Relaxed structures: YIn3

One point defect at a time was put into YIn3: Y vacancy; In-on-Y antisite; In vacancy. The perfect cell has 32 atoms. Its lattice was held, and the atoms relaxed.

A neutral Y vacancy in YIn3 (Pm-3m), 32-atom cell, relaxed in PBEsol (VASP):
{"group": "Pm-3m", "cell": {"a": 9.132}, "sites": [["In", "12i", 0, 0.2424, 0.2424], ["In", "12j", 0.2492, 0.2492, 0.5], ["Y", "1b", 0.5, 0.5, 0.5], ["Y", "3c", 0, 0.5, 0.5], ["Y", "3d", 0, 0, 0.5]]}

A neutral In-on-Y antisite in YIn3 (Pm-3m), 32-atom cell, relaxed in PBEsol (VASP):
{"group": "Pm-3m", "cell": {"a": 9.132}, "sites": [["In", "1a", 0, 0, 0], ["In", "12i", 0, 0.2489, 0.2489], ["In", "12j", 0.2498, 0.2498, 0.5], ["Y", "1b", 0.5, 0.5, 0.5], ["Y", "3c", 0, 0.5, 0.5], ["Y", "3d", 0, 0, 0.5]]}

A neutral In vacancy in YIn3 (Pm-3m), 32-atom cell, relaxed in PBEsol (VASP):
{"group": "P4/mmm", "cell": {"a": 9.132, "c": 9.132}, "sites": [["In", "1b", 0, 0, 0.5], ["In", "1c", 0.5, 0.5, 0], ["In", "1d", 0.5, 0.5, 0.5], ["In", "2e", 0, 0.5, 0.5], ["In", "2f", 0, 0.5, 0], ["In", "8s", 0, 0.2424, 0.2428], ["In", "8t", 0.248, 0.5, 0.2516], ["Y", "4j", 0.2533, 0.2533, 0], ["Y", "4k", 0.2486, 0.2486, 0.5]]}
